Relaxed structures: BiSb2Te4

In BiSb2Te4, every Bi atom was replaced by P or As. Each began in the structure of BiSb2Te4, and the atoms and the lattice relaxed within its symmetry.

BiSb2Te4 (R-3m), relaxed in rVV10 (our DFT code):
{"group": "R-3m", "cell": {"a": 4.582, "c": 39.93}, "sites": [["Bi", "3a", 0, 0, 0], ["Sb", "6c", 0, 0, 0.4296], ["Te", "6c", 0, 0, 0.1353], ["Te", "6c", 0, 0, 0.2873]]}

BiSb2Te4 (R-3m), relaxed in rev-vdW-DF2 (VASP):
{"group": "R-3m", "cell": {"a": 4.523, "c": 39.062}, "sites": [["Bi", "3a", 0, 0, 0], ["Sb", "6c", 0, 0, 0.4293], ["Te", "6c", 0, 0, 0.136], ["Te", "6c", 0, 0, 0.2869]]}

BiSb2Te4 (R-3m), relaxed in BEEF-vdW (VASP):
{"group": "R-3m", "cell": {"a": 4.565, "c": 40.914}, "sites": [["Bi", "3a", 0, 0, 0], ["Sb", "6c", 0, 0, 0.428], ["Te", "6c", 0, 0, 0.1323], ["Te", "6c", 0, 0, 0.2882]]}

BiSb2Te4 (R-3m), relaxed in r2SCAN+rVV10 (our DFT code):
{"group": "R-3m", "cell": {"a": 4.484, "c": 39.615}, "sites": [["Bi", "3a", 0, 0, 0], ["Sb", "6c", 0, 0, 0.4282], ["Te", "6c", 0, 0, 0.1337], ["Te", "6c", 0, 0, 0.2875]]}

BiSb2Te4 (R-3m), relaxed in LDA (CP2K):
{"group": "R-3m", "cell": {"a": 4.457, "c": 38.533}, "sites": [["Bi", "3a", 0, 0, 0], ["Sb", "6c", 0, 0, 0.4294], ["Te", "6c", 0, 0, 0.1368], ["Te", "6c", 0, 0, 0.2866]]}

PSb2Te4 (R-3m), relaxed in rev-vdW-DF2 (VASP):
{"group": "R-3m", "cell": {"a": 4.332, "c": 38.219}, "sites": [["P", "3a", 0, 0, 0], ["Sb", "6c", 0, 0, 0.4227], ["Te", "6c", 0, 0, 0.1343], ["Te", "6c", 0, 0, 0.2944]]}

PSb2Te4 (R-3m), relaxed in r2SCAN+rVV10 (our DFT code):
{"group": "R-3m", "cell": {"a": 4.293, "c": 38.725}, "sites": [["P", "3a", 0, 0, 0], ["Sb", "6c", 0, 0, 0.4214], ["Te", "6c", 0, 0, 0.1319], ["Te", "6c", 0, 0, 0.2947]]}

PSb2Te4 (R-3m), relaxed in LDA (CP2K):
{"group": "R-3m", "cell": {"a": 4.275, "c": 37.72}, "sites": [["P", "3a", 0, 0, 0], ["Sb", "6c", 0, 0, 0.4231], ["Te", "6c", 0, 0, 0.1351], ["Te", "6c", 0, 0, 0.294]]}

AsSb2Te4 (R-3m), relaxed in rev-vdW-DF2 (VASP):
{"group": "R-3m", "cell": {"a": 4.388, "c": 38.404}, "sites": [["As", "3a", 0, 0, 0], ["Sb", "6c", 0, 0, 0.4244], ["Te", "6c", 0, 0, 0.1346], ["Te", "6c", 0, 0, 0.2924]]}

AsSb2Te4 (R-3m), relaxed in BEEF-vdW (VASP):
{"group": "R-3m", "cell": {"a": 4.428, "c": 40.2}, "sites": [["As", "3a", 0, 0, 0], ["Sb", "6c", 0, 0, 0.4227], ["Te", "6c", 0, 0, 0.1304], ["Te", "6c", 0, 0, 0.2936]]}

AsSb2Te4 (R-3m), relaxed in LDA (CP2K):
{"group": "R-3m", "cell": {"a": 4.327, "c": 37.869}, "sites": [["As", "3a", 0, 0, 0], ["Sb", "6c", 0, 0, 0.4246], ["Te", "6c", 0, 0, 0.1354], ["Te", "6c", 0, 0, 0.2922]]}
